Pt6Te5S (R32)

This crystal was derived from PdTe (P63/mmc) by replacing 16.7% of the Te by S in an ordered pattern, then replacing Pd by Pt.

How was it computed?
The geometry is from PBEsol (our DFT code, 420 eV cutoff) under symmetry constraints. Values from the hybrid HSE06 (our DFT code), the machine-learned potential SevenNet-0 and r2SCAN (GPAW) follow a separate relaxation.

Computing times, on virtual CPUs of a shared AMD EPYC server
Method | k-points | One run
PBEsol (our DFT code) | 5×5×5 | 66 s on 1 CPU
MS1 (VASP) | 5×5×5 | not given
r2SCAN (GPAW) | 5×5×5 | not given
HSE06 (our DFT code) | 5×5×5 | 96 s on 8 CPUs
SevenNet-0 | n/a | under 1 s on 1 CPU
One run is the wall time to compute the 12-atom cell from scratch, at fixed geometry with those k-points, plus any analysis of its bands, orbitals and charges, which differs between methods.

A machine-learned potential finds that this structure, once disturbed, distorts and gains at least 36 meV per atom. The formation energy's elemental references include the S8 molecule. HSE06 tends to make a metal's bands too wide and its moments too large, so a GGA is often nearer to measurement. The density of states is a broadened average over interpolated bands, and can be 20% or more from the value at the Fermi level itself.

Where are the atoms?
Trigonal, R32 (No. 155, hexagonal axes), with a = 7.192 Å, c = 16.569 Å
Pt 18f (0.0081, 0.6642, 0.0841)
S 3b (0, 0, 1/2)
Te 6c (0, 0, 0.1670), 9d (0, 0.3315, 0)

What does the calculation predict?
Formation energy (eV/atom): PBEsol gives −0.149, HSE06 gives −0.202, SevenNet-0 gives −0.198, r2SCAN gives −0.156
Volume per atom (Å³): PBEsol gives 20.61, HSE06 gives 20.75, SevenNet-0 gives 21.74, r2SCAN gives 21.05
Density of states within 0.4 eV of E_F (states/eV per atom): PBEsol gives 0.55, HSE06 gives 0.45, r2SCAN gives 0.54
Highest phonon at Γ (cm⁻¹): PBEsol gives 168, SevenNet-0 gives 137

It has no band gap in PBEsol, and the states at the Fermi level are mainly Pt d and Te p. It has none in HSE06 either.

What is known of its stability?
At 0 K, PBEsol finds it unstable, with imaginary vibration at the zone centre (down to 59i cm⁻¹).